Relaxed structures: LiOH

One point defect at a time was put into LiOH: Li interstitial; O interstitial. The perfect cell has 48 atoms. Its lattice was held, and the atoms relaxed.

A neutral Li interstitial in LiOH (P4/nmm), 48-atom cell, relaxed in r2SCAN+D3(BJ) (doubtful):
{"group": "I-42m", "cell": {"a": 9.859, "c": 8.231}, "sites": [["H", "8i", 0.1408, 0.1408, 0.966], ["H", "8i", 0.1501, 0.1501, 0.4577], ["H", "16j", 0.1096, 0.3708, 0.0309], ["Li", "2b", 0, 0, 0.5], ["Li", "4d", 0, 0.5, 0.25], ["Li", "4e", 0, 0, 0.2103], ["Li", "8i", 0.2442, 0.2442, 0.2397], ["Li", "16j", 0.0063, 0.2509, 0.7435], ["O", "8i", 0.1145, 0.1145, 0.3566], ["O", "8i", 0.1313, 0.1313, 0.8501], ["O", "16j", 0.1206, 0.3705, 0.1472]]}

A neutral Li interstitial in LiOH (P4/nmm), 48-atom cell, relaxed in rVV10:
{"group": "I-42m", "cell": {"a": 9.977, "c": 8.5}, "sites": [["H", "8i", 0.1387, 0.1387, 0.9597], ["H", "8i", 0.1506, 0.1506, 0.4562], ["H", "16j", 0.1092, 0.3697, 0.0359], ["Li", "2b", 0, 0, 0.5], ["Li", "4d", 0, 0.5, 0.25], ["Li", "4e", 0, 0, 0.215], ["Li", "8i", 0.2445, 0.2445, 0.239], ["Li", "16j", 0.0061, 0.2509, 0.7423], ["O", "8i", 0.1147, 0.1147, 0.3576], ["O", "8i", 0.1305, 0.1305, 0.8459], ["O", "16j", 0.1203, 0.3701, 0.1498]]}

A neutral O interstitial in LiOH (P4/nmm), 48-atom cell, relaxed in r2SCAN+D3(BJ):
49
Lattice="-4.1155 4.9297 4.9297 -4.1155 4.9297 -4.9297 -4.1155 -4.9297 -4.9297" pbc="T T T"
O -7.292 1.195 -8.581
H -5.931 1.142 -6.207
O -9.168 1.286 -6.196
H -10.471 3.447 -6.169
H -6.689 -1.445 -6.136
Li -8.24 2.457 -4.98
Li -4.17 2.463 -4.973
Li -12.142 4.871 -4.93
H -6.373 1.149 -4.054
O -7.31 1.192 -3.854
H -5.937 3.858 -3.884
H -5.814 -1.37 -3.814
O -4.861 -1.278 -3.756
O -4.988 3.739 -3.81
O -3.239 1.272 -3.665
O -9.021 3.637 -3.692
H -9.965 3.559 -3.538
H -10.456 6.07 -3.54
Li -8.006 -0.081 -2.578
Li -4.055 -2.479 -2.489
Li -4.122 -0.023 -2.495
Li -7.944 2.474 -2.543
Li -4.304 2.498 -2.515
Li -8.208 4.916 -2.488
Li -4.19 4.958 -2.508
H -2.198 1.439 -2.056
H -5.975 6.247 -1.531
H -5.987 1.08 -1.366
O -3.277 -1.235 -1.254
O -8.657 1.159 -1.313
O -5.035 1.184 -1.316
O -3.502 3.732 -1.266
O -7.271 3.769 -1.266
O -7.301 8.537 -1.268
H -2.323 -1.157 -1.178
O -1.787 1.682 -1.197
H -6.321 3.896 -1.238
O -9.089 6.135 -1.245
Li -4.202 -0.008 -0.037
Li -7.971 2.465 -0.021
Li -4.342 2.463 -0.029
Li -8.22 4.913 -0.038
Li -4.248 4.947 -0.043
H -2.511 1.311 0.809
H -6.48 6.23 0.861
O -3.381 1.246 1.211
O -5.008 3.737 1.266
H -5.945 3.818 1.454
Li -4.155 2.45 2.442

A neutral O interstitial in LiOH (P4/nmm), 48-atom cell, relaxed in rVV10:
49
Lattice="-4.25 4.9883 4.9883 -4.25 4.9883 -4.9883 -4.25 -4.9883 -4.9883" pbc="T T T"
O -7.549 1.214 -8.692
H -6.078 1.177 -6.275
O -9.435 1.279 -6.274
H -10.853 3.536 -6.252
H -6.927 -1.513 -6.194
H -6.702 3.789 -6.171
Li -8.526 2.48 -5.037
Li -4.291 2.498 -5.033
Li -12.564 4.948 -4.997
H -6.622 1.178 -4.07
H -5.962 -1.375 -3.868
O -7.574 1.215 -3.883
H -6.077 3.888 -3.9
O -4.997 -1.287 -3.806
O -5.114 3.779 -3.848
O -3.347 1.278 -3.711
O -9.309 3.685 -3.737
H -10.266 3.617 -3.587
H -10.835 6.152 -3.598
Li -8.3 -0.065 -2.597
Li -8.224 2.522 -2.574
Li -4.197 -2.516 -2.523
Li -4.244 -0.031 -2.53
Li -4.412 2.521 -2.545
Li -8.48 4.988 -2.526
Li -4.289 5.004 -2.533
H -2.273 1.405 -2.06
H -6.126 6.298 -1.524
H -6.139 1.097 -1.422
O -3.417 -1.265 -1.268
O -8.948 1.214 -1.325
O -5.176 1.195 -1.346
O -7.525 3.826 -1.289
O -3.606 3.761 -1.272
H -6.564 3.965 -1.271
O -9.359 6.222 -1.26
O -7.565 8.656 -1.286
O -1.877 1.639 -1.178
Li -4.346 -0.013 -0.043
Li -8.228 2.509 -0.023
Li -4.498 2.492 -0.032
Li -8.49 4.979 -0.043
Li -4.36 4.996 -0.043
H -2.639 1.319 0.805
H -6.704 6.296 0.888
O -3.522 1.264 1.211
O -5.153 3.786 1.281
H -6.105 3.867 1.452
Li -4.276 2.486 2.464
